Relaxed structures: FeTe2

Films of FeTe2 with (001) faces were cut to different thicknesses. Each has the bulk's composition, and bare surfaces. The in-plane lattice was held at the bulk's, and all atoms relaxed.

FeTe2 (Pa-3), relaxed in r2SCAN (our DFT code):
{"group": "Pa-3", "cell": {"a": 6.276}, "sites": [["Fe", "4a", 0, 0, 0], ["Te", "8c", 0.1296, 0.6296, 0.8704]]}

FeTe2 (Pa-3), relaxed in LDA (our DFT code):
{"group": "Pa-3", "cell": {"a": 6.131}, "sites": [["Fe", "4a", 0, 0, 0], ["Te", "8c", 0.1329, 0.6329, 0.8671]]}

FeTe2 (Pa-3), relaxed in r2SCAN+rVV10 (our DFT code):
{"group": "Pa-3", "cell": {"a": 6.247}, "sites": [["Fe", "4a", 0, 0, 0], ["Te", "8c", 0.13, 0.63, 0.87]]}

The (001) surface of FeTe2 (Pa-3), 6.2 Å film, relaxed in r2SCAN (our DFT code):
12
Lattice="6.2764 0 0 0 6.2764 0 0 0 17.7278" pbc="T T F"
Te 5.388 2.227 6.524
Te 4.026 5.366 6.524
Fe 6.202 0.061 7.494
Fe 3.213 3.199 7.494
Te 2.302 0.85 7.981
Te 0.836 3.988 7.981
Te 5.441 0.85 9.747
Te 3.974 3.988 9.747
Fe 3.063 0.061 10.234
Fe 0.075 3.199 10.234
Te 2.25 2.227 11.204
Te 0.888 5.366 11.204

The (001) surface of FeTe2 (Pa-3), 6.2 Å film, relaxed in PBEsol (GPAW):
12
Lattice="6.1712 0 0 0 6.1712 0 0 0 17.7278" pbc="T T F"
Te 5.245 2.169 6.557
Te 4.012 5.255 6.557
Fe 6.096 0.056 7.526
Fe 3.161 3.141 7.526
Te 2.237 0.861 7.994
Te 0.849 3.946 7.994
Te 5.322 0.861 9.734
Te 3.935 3.946 9.734
Fe 3.01 0.056 10.202
Fe 0.075 3.141 10.202
Te 2.159 2.169 11.171
Te 0.926 5.255 11.171

The (001) surface of FeTe2 (Pa-3), 6.2 Å film, relaxed in LDA (our DFT code):
12
Lattice="6.1311 0 0 0 6.1311 0 0 0 17.7278" pbc="T T F"
Te 5.196 2.146 6.578
Te 4 5.212 6.578
Fe 6.054 0.058 7.546
Fe 3.143 3.123 7.546
Te 2.215 0.862 7.993
Te 0.851 3.927 7.993
Te 5.28 0.862 9.735
Te 3.916 3.927 9.735
Fe 2.988 0.058 10.182
Fe 0.077 3.123 10.182
Te 2.131 2.146 11.149
Te 0.935 5.212 11.149

The (001) surface of FeTe2 (Pa-3), 6.2 Å film, relaxed in r2SCAN+rVV10 (our DFT code):
12
Lattice="6.2483 0 0 0 6.2483 0 0 0 17.7278" pbc="T T F"
Te 5.364 2.218 6.522
Te 4.008 5.342 6.522
Fe 6.176 0.058 7.495
Fe 3.197 3.183 7.495
Te 2.292 0.848 7.988
Te 0.832 3.972 7.988
Te 5.416 0.848 9.74
Te 3.957 3.972 9.74
Fe 3.052 0.058 10.233
Fe 0.072 3.183 10.233
Te 2.24 2.218 11.205
Te 0.884 5.342 11.205

The (001) surface of FeTe2 (Pa-3), 9.3 Å film, relaxed in r2SCAN (our DFT code):
18
Lattice="6.2764 0 0 0 6.2764 0 0 0 20.8163" pbc="T T F"
Te 5.407 2.203 6.476
Te 4.007 5.341 6.476
Fe 6.211 0.025 7.422
Fe 3.204 3.164 7.422
Te 2.319 0.807 7.987
Te 0.819 3.945 7.987
Te 5.45 0.829 9.631
Te 3.964 3.967 9.631
Fe 3.138 0 10.408
Fe 0 3.138 10.408
Te 2.312 2.309 11.185
Te 0.826 5.448 11.185
Te 5.457 2.332 12.829
Te 3.958 5.47 12.829
Fe 3.072 3.113 13.395
Fe 0.066 6.251 13.395
Te 2.269 0.935 14.34
Te 0.869 4.073 14.34

The (001) surface of FeTe2 (Pa-3), 9.3 Å film, relaxed in PBEsol (GPAW):
18
Lattice="6.1712 0 0 0 6.1712 0 0 0 20.8163" pbc="T T F"
Te 5.268 2.112 6.541
Te 3.988 5.197 6.541
Fe 3.144 3.072 7.48
Fe 6.113 6.158 7.48
Te 2.263 0.777 8.049
Te 0.823 3.863 8.049
Te 5.343 0.834 9.633
Te 3.914 3.92 9.633
Fe 3.086 0 10.408
Fe 0 3.086 10.408
Te 2.257 2.252 11.183
Te 0.829 5.337 11.183
Te 5.348 2.309 12.767
Te 3.909 5.394 12.767
Fe 0.058 0.013 13.336
Fe 3.027 3.099 13.336
Te 2.183 0.974 14.275
Te 0.903 4.06 14.275

The (001) surface of FeTe2 (Pa-3), 9.3 Å film, relaxed in LDA (our DFT code):
18
Lattice="6.1311 0 0 0 6.1311 0 0 0 20.8163" pbc="T T F"
Te 5.218 2.077 6.572
Te 3.978 5.142 6.572
Fe 3.125 3.043 7.511
Fe 6.072 6.108 7.511
Te 2.242 0.766 8.06
Te 0.824 3.831 8.06
Te 5.303 0.834 9.64
Te 3.893 3.9 9.64
Fe 3.066 0 10.408
Fe 0 3.066 10.408
Te 2.238 2.231 11.176
Te 0.828 5.297 11.176
Te 5.307 2.3 12.756
Te 3.889 5.365 12.756
Fe 0.059 0.023 13.306
Fe 3.006 3.088 13.306
Te 2.153 0.989 14.244
Te 0.913 4.054 14.244

The (001) surface of FeTe2 (Pa-3), 9.3 Å film, relaxed in r2SCAN+rVV10 (our DFT code):
18
Lattice="6.2483 0 0 0 6.2483 0 0 0 20.8163" pbc="T T F"
Te 5.384 2.19 6.484
Te 3.988 5.315 6.484
Fe 6.186 0.021 7.431
Fe 3.187 3.145 7.431
Te 2.308 0.801 8.003
Te 0.816 3.926 8.003
Te 5.424 0.827 9.633
Te 3.948 3.951 9.633
Fe 3.124 0 10.408
Fe 0 3.124 10.408
Te 2.3 2.297 11.184
Te 0.824 5.421 11.184
Te 5.433 2.323 12.814
Te 3.94 5.447 12.814
Fe 3.061 3.104 13.385
Fe 0.063 6.228 13.385
Te 2.26 0.934 14.333
Te 0.864 4.058 14.333

The (001) surface of FeTe2 (Pa-3), 12.4 Å film, relaxed in r2SCAN (our DFT code):
24
Lattice="6.2764 0 0 0 6.2764 0 0 0 23.9049" pbc="T T F"
Te 5.408 2.219 6.448
Te 4.006 5.357 6.448
Fe 6.212 0.037 7.394
Fe 3.202 3.176 7.394
Te 2.317 0.823 7.964
Te 0.821 3.961 7.964
Te 5.453 0.843 9.596
Te 3.962 3.981 9.596
Fe 3.141 0.014 10.365
Fe 6.273 3.152 10.365
Te 2.325 2.341 11.19
Te 0.813 5.479 11.19
Te 5.463 2.341 12.715
Te 3.952 5.479 12.715
Fe 0.003 0.014 13.54
Fe 3.135 3.152 13.54
Te 2.315 0.843 14.309
Te 0.824 3.981 14.309
Te 5.455 0.823 15.941
Te 3.96 3.961 15.941
Fe 3.074 0.037 16.511
Fe 0.064 3.176 16.511
Te 2.27 2.219 17.457
Te 0.868 5.357 17.457

The (001) surface of FeTe2 (Pa-3), 12.4 Å film, relaxed in PBEsol (GPAW):
24
Lattice="6.1712 0 0 0 6.1712 0 0 0 23.9049" pbc="T T F"
Te 5.271 2.151 6.534
Te 3.986 5.236 6.534
Fe 6.113 0.021 7.47
Fe 3.144 3.106 7.47
Te 2.259 0.816 8.055
Te 0.827 3.902 8.055
Te 5.345 0.86 9.62
Te 3.911 3.946 9.62
Fe 3.087 0.028 10.388
Fe 6.17 3.113 10.388
Te 2.269 2.296 11.221
Te 0.816 5.382 11.221
Te 5.355 2.296 12.684
Te 3.902 5.382 12.684
Fe 0.001 0.028 13.517
Fe 3.084 3.113 13.517
Te 2.26 0.86 14.285
Te 0.826 3.946 14.285
Te 5.344 0.816 15.85
Te 3.912 3.902 15.85
Fe 3.027 0.021 16.435
Fe 0.058 3.106 16.435
Te 2.185 2.151 17.371
Te 0.9 5.236 17.371

The (001) surface of FeTe2 (Pa-3), 12.4 Å film, relaxed in LDA (our DFT code):
24
Lattice="6.1311 0 0 0 6.1311 0 0 0 23.9049" pbc="T T F"
Te 5.222 2.125 6.574
Te 3.975 5.19 6.574
Fe 6.073 0.019 7.507
Fe 3.124 3.085 7.507
Te 2.24 0.813 8.079
Te 0.826 3.878 8.079
Te 5.308 0.862 9.636
Te 3.888 3.928 9.636
Fe 3.068 0.031 10.397
Fe 6.129 3.097 10.397
Te 2.25 2.281 11.227
Te 0.816 5.346 11.227
Te 5.315 2.281 12.678
Te 3.881 5.346 12.678
Fe 0.002 0.031 13.508
Fe 3.063 3.097 13.508
Te 2.243 0.862 14.269
Te 0.823 3.928 14.269
Te 5.305 0.813 15.826
Te 3.891 3.878 15.826
Fe 3.007 0.019 16.398
Fe 0.058 3.085 16.398
Te 2.156 2.125 17.331
Te 0.91 5.19 17.331

The (001) surface of FeTe2 (Pa-3), 12.4 Å film, relaxed in r2SCAN+rVV10 (our DFT code):
24
Lattice="6.2483 0 0 0 6.2483 0 0 0 23.9049" pbc="T T F"
Te 5.384 2.208 6.463
Te 3.989 5.332 6.463
Fe 6.187 0.035 7.411
Fe 3.185 3.159 7.411
Te 2.306 0.82 7.988
Te 0.818 3.944 7.988
Te 5.427 0.842 9.605
Te 3.945 3.966 9.605
Fe 3.127 0.015 10.372
Fe 6.245 3.14 10.372
Te 2.312 2.329 11.196
Te 0.812 5.453 11.196
Te 5.436 2.329 12.709
Te 3.936 5.453 12.709
Fe 0.003 0.015 13.533
Fe 3.121 3.14 13.533
Te 2.303 0.842 14.3
Te 0.821 3.966 14.3
Te 5.43 0.82 15.917
Te 3.942 3.944 15.917
Fe 3.063 0.035 16.493
Fe 0.061 3.159 16.493
Te 2.26 2.208 17.442
Te 0.864 5.332 17.442

The (001) surface of FeTe2 (Pa-3), 15.4 Å film, relaxed in r2SCAN (our DFT code):
30
Lattice="6.2764 0 0 0 6.2764 0 0 0 26.9935" pbc="T T F"
Te 5.409 2.202 6.424
Te 4.005 5.34 6.424
Fe 6.212 0.021 7.369
Fe 3.202 3.159 7.369
Te 2.317 0.805 7.94
Te 0.821 3.944 7.94
Te 5.454 0.824 9.573
Te 3.961 3.962 9.573
Fe 6.274 3.136 10.343
Fe 3.14 6.274 10.343
Te 2.321 2.32 11.167
Te 0.817 5.458 11.167
Te 5.465 2.326 12.683
Te 3.949 5.465 12.683
Fe 0 0 13.497
Fe 3.138 3.138 13.497
Te 2.327 0.812 14.31
Te 0.811 3.95 14.31
Te 5.459 0.818 15.827
Te 3.955 3.956 15.827
Fe 3.136 0.002 16.651
Fe 0.002 3.14 16.651
Te 2.315 2.314 17.42
Te 0.823 5.452 17.42
Te 5.455 2.333 19.054
Te 3.959 5.471 19.054
Fe 3.074 3.117 19.624
Fe 0.064 6.255 19.624
Te 2.271 0.936 20.57
Te 0.867 4.075 20.57

The (001) surface of FeTe2 (Pa-3), 15.4 Å film, relaxed in PBEsol (GPAW):
30
Lattice="6.1712 0 0 0 6.1712 0 0 0 26.9935" pbc="T T F"
Te 5.271 2.118 6.537
Te 3.986 5.203 6.537
Fe 3.144 3.074 7.472
Fe 6.113 6.159 7.472
Te 2.259 0.784 8.055
Te 0.827 3.869 8.055
Te 5.347 0.827 9.623
Te 3.91 3.912 9.623
Fe -0.001 3.083 10.39
Fe 3.086 6.168 10.39
Te 2.264 2.261 11.224
Te 0.821 5.347 11.224
Te 5.357 2.27 12.679
Te 3.9 5.355 12.679
Fe 0 0 13.497
Fe 3.086 3.086 13.497
Te 2.272 0.816 14.314
Te 0.814 3.902 14.314
Te 5.35 0.825 15.77
Te 3.907 3.91 15.77
Fe 3.085 0.003 16.603
Fe 0.001 3.089 16.603
Te 2.261 2.259 17.37
Te 0.825 5.345 17.37
Te 5.345 2.302 18.938
Te 3.912 5.388 18.938
Fe 0.058 0.012 19.522
Fe 3.027 3.097 19.522
Te 2.185 0.968 20.457
Te 0.901 4.054 20.457

The (001) surface of FeTe2 (Pa-3), 15.4 Å film, relaxed in LDA (our DFT code):
30
Lattice="6.1311 0 0 0 6.1311 0 0 0 26.9935" pbc="T T F"
Te 5.223 2.087 6.591
Te 3.974 5.152 6.591
Fe 3.124 3.047 7.52
Fe 6.073 6.112 7.52
Te 2.239 0.776 8.092
Te 0.827 3.841 8.092
Te 5.309 0.824 9.65
Te 3.888 3.89 9.65
Fe 6.13 3.061 10.411
Fe 3.067 6.127 10.411
Te 2.245 2.241 11.243
Te 0.82 5.307 11.243
Te 5.318 2.251 12.683
Te 3.878 5.317 12.683
Fe 0 0 13.497
Fe 3.066 3.066 13.497
Te 2.253 0.814 14.311
Te 0.813 3.88 14.311
Te 5.311 0.825 15.751
Te 3.886 3.89 15.751
Fe 3.064 0.004 16.583
Fe 0.001 3.07 16.583
Te 2.243 2.241 17.343
Te 0.822 5.307 17.343
Te 5.305 2.29 18.902
Te 3.892 5.356 18.902
Fe 0.059 0.019 19.474
Fe 3.007 3.084 19.474
Te 2.157 0.979 20.403
Te 0.908 4.044 20.403

The (001) surface of FeTe2 (Pa-3), 15.4 Å film, relaxed in r2SCAN+rVV10 (our DFT code):
30
Lattice="6.2483 0 0 0 6.2483 0 0 0 26.9935" pbc="T T F"
Te 5.384 2.189 6.446
Te 3.988 5.313 6.446
Fe 6.186 0.016 7.395
Fe 3.186 3.14 7.395
Te 2.306 0.801 7.97
Te 0.818 3.925 7.97
Te 5.428 0.822 9.589
Te 3.945 3.947 9.589
Fe 6.246 3.122 10.357
Fe 3.126 6.246 10.357
Te 2.308 2.307 11.18
Te 0.816 5.431 11.18
Te 5.439 2.314 12.684
Te 3.934 5.438 12.684
Fe 0 0 13.497
Fe 3.124 3.124 13.497
Te 2.314 0.811 14.309
Te 0.81 3.935 14.309
Te 5.432 0.817 15.813
Te 3.94 3.941 15.813
Fe 3.122 0.002 16.637
Fe 0.002 3.126 16.637
Te 2.304 2.302 17.405
Te 0.82 5.426 17.405
Te 5.43 2.323 19.024
Te 3.942 5.448 19.024
Fe 3.062 3.108 19.599
Fe 0.062 6.232 19.599
Te 2.26 0.935 20.547
Te 0.864 4.06 20.547
